Relaxed structures: Au6Si

In Au6Si, one Au atom in 24 (site 2 of 3) was replaced by Cu or Pt. All runs used one cell of 28 atoms, in which the atoms and the lattice relaxed.

Au6Si (P4/mmm), relaxed in r2SCAN+SOC:
{"group": "P4/mmm", "cell": {"a": 4.17, "c": 7.032}, "sites": [["Au", "1a", 0, 0, 0], ["Au", "1c", 0.5, 0.5, 0], ["Au", "4i", 0, 0.5, 0.2928], ["Si", "1b", 0, 0, 0.5]]}

Au6Si (P4/mmm), relaxed in HISS:
{"group": "P4/mmm", "cell": {"a": 4.204, "c": 6.957}, "sites": [["Au", "1a", 0, 0, 0], ["Au", "1c", 0.5, 0.5, 0], ["Au", "4i", 0, 0.5, 0.2932], ["Si", "1b", 0, 0, 0.5]]}

Cu substituting for Au (site 2 of 3) in Au6Si (P4/mmm), 1 in 24, relaxed in r2SCAN:
{"group": "I4/mmm", "cell": {"a": 8.364, "c": 13.96}, "sites": [["Au", "2a", 0, 0, 0], ["Au", "4c", 0, 0.5, 0], ["Au", "8h", 0.2466, 0.2466, 0.5], ["Au", "16n", 0, 0.2434, 0.356], ["Au", "16n", 0, 0.2519, 0.1465], ["Cu", "2b", 0, 0, 0.5], ["Si", "8f", 0.25, 0.25, 0.25]]}

Cu substituting for Au (site 2 of 3) in Au6Si (P4/mmm), 1 in 24, relaxed in PBEsol:
{"group": "I4/mmm", "cell": {"a": 8.292, "c": 13.853}, "sites": [["Au", "2a", 0, 0, 0], ["Au", "4c", 0, 0.5, 0], ["Au", "8h", 0.2473, 0.2473, 0.5], ["Au", "16n", 0, 0.2438, 0.3565], ["Au", "16n", 0, 0.2518, 0.1459], ["Cu", "2b", 0, 0, 0.5], ["Si", "8f", 0.25, 0.25, 0.25]]}

Cu substituting for Au (site 2 of 3) in Au6Si (P4/mmm), 1 in 24, relaxed in HSE06:
{"group": "I4/mmm", "cell": {"a": 8.408, "c": 13.862}, "sites": [["Au", "2a", 0, 0, 0], ["Au", "4c", 0, 0.5, 0], ["Au", "8h", 0.2472, 0.2472, 0.5], ["Au", "16n", 0, 0.2443, 0.3557], ["Au", "16n", 0, 0.2515, 0.1462], ["Cu", "2b", 0, 0, 0.5], ["Si", "8f", 0.25, 0.25, 0.25]]}

Cu substituting for Au (site 2 of 3) in Au6Si (P4/mmm), 1 in 24, relaxed in HISS:
{"group": "I4/mmm", "cell": {"a": 8.398, "c": 13.814}, "sites": [["Au", "2b", 0, 0, 0.5], ["Au", "4c", 0, 0.5, 0], ["Au", "8h", 0.247, 0.247, 0], ["Au", "16n", 0, 0.2446, 0.1447], ["Au", "16n", 0, 0.2513, 0.3536], ["Cu", "2a", 0, 0, 0], ["Si", "8f", 0.25, 0.25, 0.25]]}

Pt substituting for Au (site 2 of 3) in Au6Si (P4/mmm), 1 in 24, relaxed in r2SCAN:
{"group": "I4/mmm", "cell": {"a": 8.34, "c": 14.117}, "sites": [["Au", "2b", 0, 0, 0.5], ["Au", "4c", 0, 0.5, 0], ["Au", "8h", 0.2497, 0.2497, 0], ["Au", "16n", 0, 0.2455, 0.1452], ["Au", "16n", 0, 0.2518, 0.353], ["Pt", "2a", 0, 0, 0], ["Si", "8f", 0.25, 0.25, 0.25]]}

Pt substituting for Au (site 2 of 3) in Au6Si (P4/mmm), 1 in 24, relaxed in PBEsol:
{"group": "I4/mmm", "cell": {"a": 8.272, "c": 13.99}, "sites": [["Au", "2a", 0, 0, 0], ["Au", "4c", 0, 0.5, 0], ["Au", "8h", 0.2496, 0.2496, 0.5], ["Au", "16n", 0, 0.2461, 0.3553], ["Au", "16n", 0, 0.2516, 0.1463], ["Pt", "2b", 0, 0, 0.5], ["Si", "8f", 0.25, 0.25, 0.25]]}

Pt substituting for Au (site 2 of 3) in Au6Si (P4/mmm), 1 in 24, relaxed in r2SCAN+SOC:
{"group": "I4/mmm", "cell": {"a": 8.311, "c": 14.089}, "sites": [["Au", "2a", 0, 0, 0], ["Au", "4c", 0, 0.5, 0], ["Au", "8h", 0.2496, 0.2496, 0.5], ["Au", "16n", 0, 0.2458, 0.3549], ["Au", "16n", 0, 0.2516, 0.1469], ["Pt", "2b", 0, 0, 0.5], ["Si", "8f", 0.25, 0.25, 0.25]]}

Pt substituting for Au (site 2 of 3) in Au6Si (P4/mmm), 1 in 24, relaxed in HSE06:
{"group": "I4/mmm", "cell": {"a": 8.391, "c": 13.969}, "sites": [["Au", "2b", 0, 0, 0.5], ["Au", "4c", 0, 0.5, 0], ["Au", "8h", 0.2497, 0.2497, 0], ["Au", "16n", 0, 0.2454, 0.1451], ["Au", "16n", 0, 0.2516, 0.3531], ["Pt", "2a", 0, 0, 0], ["Si", "8f", 0.25, 0.25, 0.25]]}

Pt substituting for Au (site 2 of 3) in Au6Si (P4/mmm), 1 in 24, relaxed in HISS:
{"group": "I4/mmm", "cell": {"a": 8.385, "c": 13.909}, "sites": [["Au", "2b", 0, 0, 0.5], ["Au", "4c", 0, 0.5, 0], ["Au", "8h", 0.2496, 0.2496, 0], ["Au", "16n", 0, 0.2456, 0.1453], ["Au", "16n", 0, 0.2514, 0.3529], ["Pt", "2a", 0, 0, 0], ["Si", "8f", 0.25, 0.25, 0.25]]}
